Cubic La4Sb3P from first principles

La4Sb3P was built from LaP (Fm-3m) by replacing 75% of the P by Sb in an ordered pattern.

The geometry is from PBEsol (VASP, 450 eV cutoff) under symmetry constraints. Values from the machine-learned potential PET-OMAD-S follow a separate relaxation.

Computing times, on virtual CPUs of a shared server
Method | k-points | Work | Runs | Total CPU time
PBEsol (VASP) | 6×6×6 | 5 cells of 8 atoms, relaxed, with phonons, elastic constants and thermal expansion | 117 | 41 h
PET-OMAD-S | n/a | 5 cells of 8 atoms, relaxed, some with phonons, elastic constants and thermal expansion | 89 | 0.6 min
This crystal was computed as one of a series. A total includes any relaxation, mostly from another method's geometry, and further runs for band edges, spin states, other properties or references, whose cells and meshes can differ.

The formation energy's elemental references include orthorhombic P. The thermal expansion is from quasi-harmonic theory to first order, for the perfect crystal. Against 85 measured crystals, PBEsol's mean coefficient was typically 8% off in insulators and 12% in metals, mostly too low, and one time in ten a quarter off or more. The phonons were computed in supercells, with k-meshes of their own. The heat capacity is that of harmonic phonons and any free electrons at the static lattice, with the work of expansion. Against 97 measured crystals, PBEsol's heat capacity was typically 1.5% off, and one time in ten 5% or more.

Formation energy (eV/atom): PBEsol gives −1.268, PET-OMAD-S gives −1.092
Volume per atom (Å³): PBEsol gives 31.92, PET-OMAD-S gives 32.32
Mean linear thermal expansion coefficient at 300 K (10⁻⁶/K): PBEsol gives 11.9
Heat capacity at constant pressure at 300 K (J/(K·mol of atoms)): PBEsol gives 24.7

It has no band gap in PBEsol.

At 0 K, PBEsol finds no imaginary vibration at the zone centre, though PET-OMAD-S finds it unstable, with imaginary vibration at the zone centre (down to 47i cm⁻¹). Its PBEsol energy of mixing from LaP and LaSb in the Fm-3m structure is +64 meV/atom.

The crystal is cubic (Pm-3m). Its primitive cell in fractional coordinates:
a, b, c = 6.345, 6.345, 6.345 Å; α, β, γ = 90°, 90°, 90°
Sb 0.5 0.5 0.5
Sb 0.5 0 0
Sb 0 0.5 0
P 0 0 0.5
La 0 0 0
La 0 0.5 0.5
La 0.5 0 0.5
La 0.5 0.5 0